Relaxed structures: Sc2Ge2Te5

One point defect at a time was put into Sc2Ge2Te5: Ge interstitial; Cu interstitial. The perfect cell has 36 atoms. Its lattice was held, and the atoms relaxed.

A neutral Cu interstitial in Sc2Ge2Te5 (P-3m1), 36-atom cell, relaxed in rev-vdW-DF2 (VASP):
{"group": "P-3m1", "cell": {"a": 8.339, "c": 17.063}, "sites": [["Cu", "1b", 0, 0, 0.5], ["Ge", "2d", "1/3", "2/3", 0.1016], ["Ge", "6i", 0.1672, 0.3344, 0.8976], ["Sc", "2c", 0, 0, 0.3155], ["Sc", "6i", 0.0054, 0.5027, 0.3176], ["Te", "1a", 0, 0, 0], ["Te", "2d", "1/3", "2/3", 0.4096], ["Te", "2d", "1/3", "2/3", 0.7908], ["Te", "3e", 0, 0.5, 0], ["Te", "6i", 0.1659, 0.3319, 0.5925], ["Te", "6i", 0.1672, 0.3344, 0.2062]]}
